Relaxed structures: Sc3SiSe2

Films of Sc3SiSe2 were cut with (001), (010) or (100) faces. Each has the bulk's composition, and bare surfaces. Indices refer to the conventional cell of the ordered crystal (Immm). On the cubic axes of the simpler crystal in which Si and Se aren't told apart, (001) is of the type {110}, (010) is of the type {100} and (100) is of the type {110}. The in-plane lattice was held at the bulk's, and all atoms relaxed.

The (001) surface of Sc3SiSe2 (Immm), 11.5 Å film, relaxed in r2SCAN:
12
Lattice="5.4433 0 0 0 3.8604 0 0 0 22.67" pbc="T T F"
Se 2.722 0 6.363
Sc 0 0 6.778
Sc 2.722 1.93 8.327
Si 0 1.93 8.462
Sc 0 0 10.309
Se 2.722 0 10.362
Se 0 1.93 12.308
Sc 2.722 1.93 12.361
Si 2.722 0 14.208
Sc 0 0 14.343
Sc 2.722 1.93 15.891
Se 0 1.93 16.307

The (001) surface of Sc3SiSe2 (Immm), 11.5 Å film, relaxed in PBEsol:
12
Lattice="5.3818 0 0 0 3.8107 0 0 0 22.67" pbc="T T F"
Se 2.691 0 6.419
Sc 0 0 6.817
Sc 2.691 1.905 8.378
Si 0 1.905 8.507
Sc 0 0 10.351
Se 2.691 0 10.364
Se 0 1.905 12.306
Sc 2.691 1.905 12.319
Si 2.691 0 14.163
Sc 0 0 14.292
Sc 2.691 1.905 15.853
Se 0 1.905 16.251

The (010) surface of Sc3SiSe2 (Immm), 10.8 Å film, relaxed in r2SCAN:
24
Lattice="11.7074 0 0 0 3.8604 0 0 0 21.0727" pbc="T T F"
Si 0 0 6.34
Se 3.916 0 6.311
Se 7.792 0 6.311
Sc 1.837 1.93 6.571
Sc 9.871 1.93 6.571
Sc 5.854 1.93 6.715
Sc 0 0 9.12
Sc 4.018 0 9.146
Sc 7.69 0 9.146
Se 1.984 1.93 9.194
Se 9.723 1.93 9.194
Si 5.854 1.93 9.266
Si 0 0 11.807
Se 3.87 0 11.879
Se 7.838 0 11.879
Sc 1.836 1.93 11.927
Sc 9.871 1.93 11.927
Sc 5.854 1.93 11.953
Sc 0 0 14.358
Sc 4.017 0 14.501
Sc 7.691 0 14.501
Si 5.854 1.93 14.733
Se 1.938 1.93 14.761
Se 9.769 1.93 14.761

The (010) surface of Sc3SiSe2 (Immm), 10.8 Å film, relaxed in PBEsol:
24
Lattice="11.5393 0 0 0 3.8107 0 0 0 21.0727" pbc="T T F"
Si 0 0 6.374
Se 3.857 0 6.35
Se 7.683 0 6.35
Sc 1.838 1.905 6.621
Sc 9.701 1.905 6.621
Sc 5.77 1.905 6.754
Sc 0 0 9.121
Sc 3.936 0 9.161
Sc 7.603 0 9.161
Se 1.951 1.905 9.217
Se 9.589 1.905 9.217
Si 5.77 1.905 9.292
Si 0 0 11.781
Se 3.819 0 11.856
Se 7.72 0 11.856
Sc 1.834 1.905 11.911
Sc 9.705 1.905 11.911
Sc 5.77 1.905 11.951
Sc 0 0 14.318
Sc 3.931 0 14.452
Sc 7.608 0 14.452
Se 1.913 1.905 14.723
Si 5.77 1.905 14.698
Se 9.626 1.905 14.723

The (100) surface of Sc3SiSe2 (Immm), 7.6 Å film, relaxed in r2SCAN:
24
Lattice="5.4433 0 0 0 11.7074 0 0 0 18.716" pbc="T T F"
Si 0 5.854 6.305
Se 0 1.925 6.356
Se 0 9.782 6.356
Sc 2.722 5.854 6.736
Sc 2.722 1.876 6.793
Sc 2.722 9.832 6.793
Sc 0 4.001 8.204
Sc 0 7.707 8.204
Sc 0 0 8.266
Si 2.722 0 8.504
Se 2.722 3.852 8.481
Se 2.722 7.856 8.481
Se 0 2.002 10.235
Si 0 5.854 10.212
Se 0 9.705 10.235
Sc 2.722 5.854 10.45
Sc 2.722 1.853 10.512
Sc 2.722 9.855 10.512
Sc 0 3.978 11.923
Sc 0 7.73 11.923
Sc 0 0 11.98
Si 2.722 0 12.411
Se 2.722 3.928 12.36
Se 2.722 7.779 12.36

The (100) surface of Sc3SiSe2 (Immm), 7.6 Å film, relaxed in PBEsol:
24
Lattice="5.3818 0 0 0 11.5393 0 0 0 18.716" pbc="T T F"
Si 0 5.77 6.342
Se 0 1.895 6.367
Se 0 9.645 6.367
Sc 2.691 1.86 6.804
Sc 2.691 5.77 6.788
Sc 2.691 9.679 6.804
Sc 0 3.916 8.228
Sc 0 7.624 8.228
Sc 0 0 8.287
Si 2.691 0 8.522
Se 2.691 3.793 8.511
Se 2.691 7.747 8.511
Se 0 1.977 10.205
Si 0 5.77 10.194
Se 0 9.562 10.205
Sc 2.691 5.77 10.429
Sc 2.691 1.854 10.488
Sc 2.691 9.685 10.488
Sc 0 0 11.928
Sc 0 3.909 11.912
Sc 0 7.63 11.912
Se 2.691 3.875 12.349
Se 2.691 7.664 12.349
Si 2.691 0 12.374
